Relaxed structures: Ta2V4FeIr

In Ta2V4FeIr, every V atom was replaced by Mn or Nb. Each began in the structure of Ta2V4FeIr, and the atoms and the lattice relaxed within its symmetry.

Ta2V4FeIr (Pm), relaxed in PBEsol:
{"group": "Pm", "cell": {"a": 4.822, "b": 4.78, "c": 4.847, "beta": 90.11}, "sites": [["Fe", "1a", 0.9979, 0, 0.0041], ["Ir", "1b", 0.5045, 0.5, 0.4959], ["Ta", "1a", 0.5049, 0, 0.7525], ["Ta", "1b", 0.2408, 0.5, 0.0019], ["V", "1a", 0.5044, 0, 0.2492], ["V", "1b", 0.7493, 0.5, 0.0032], ["V", "2c", 0.9991, 0.2454, 0.4966]]}

Ta2Mn4FeIr (Pm), spin-polarized, not the ground state, relaxed in r2SCAN (doubtful):
{"group": "Pm", "cell": {"a": 4.821, "b": 4.947, "c": 4.886, "beta": 90.36}, "sites": [["Fe", "1a", 0.0023, 0, 0.0001], ["Ir", "1b", 0.5036, 0.5, 0.5042], ["Mn", "1a", 0.5006, 0, 0.239], ["Mn", "1b", 0.7511, 0.5, 0.0098], ["Mn", "2c", 0.9958, 0.248, 0.498], ["Ta", "1a", 0.5074, 0, 0.7404], ["Ta", "1b", 0.2434, 0.5, 0.0105]]}

Ta2Nb4FeIr (Pm), relaxed in r2SCAN:
{"group": "Pm", "cell": {"a": 5.115, "b": 5.08, "c": 5.115, "beta": 90.0}, "sites": [["Fe", "1a", 0.0021, 0, 0.0021], ["Ir", "1b", 0.4987, 0.5, 0.4987], ["Nb", "1a", 0.7525, 0, 0.4988], ["Nb", "1b", 0.0003, 0.5, 0.7521], ["Nb", "2c", 0.4988, 0.2478, 0.0003], ["Ta", "1a", 0.2483, 0, 0.4987], ["Ta", "1b", 0.0004, 0.5, 0.249]]}

Ta2Nb4FeIr (Pm), held on the lattice of Ta2V4FeIr, relaxed in PBEsol:
{"group": "Pm", "cell": {"a": 4.822, "b": 4.78, "c": 4.847, "beta": 90.11}, "sites": [["Fe", "1a", 0.0011, 0, 0.9988], ["Ir", "1b", 0.4994, 0.5, 0.5007], ["Nb", "1a", 0.4993, 0, 0.2464], ["Nb", "1b", 0.7533, 0.5, 0.0001], ["Nb", "2c", 0, 0.2461, 0.5005], ["Ta", "1a", 0.4997, 0, 0.7532], ["Ta", "1b", 0.2472, 0.5, 0]]}

Ta2Nb4FeIr (Pm), held on the lattice of Ta2V4FeIr, relaxed in r2SCAN:
{"group": "Pm", "cell": {"a": 4.848, "b": 4.806, "c": 4.873, "beta": 90.12}, "sites": [["Fe", "1a", 0.0012, 0, 0.9987], ["Ir", "1b", 0.4993, 0.5, 0.5007], ["Nb", "1a", 0.4991, 0, 0.2464], ["Nb", "1b", 0.7534, 0.5, 0], ["Nb", "2c", 0, 0.2462, 0.5006], ["Ta", "1a", 0.4996, 0, 0.7531], ["Ta", "1b", 0.2475, 0.5, 0.9999]]}
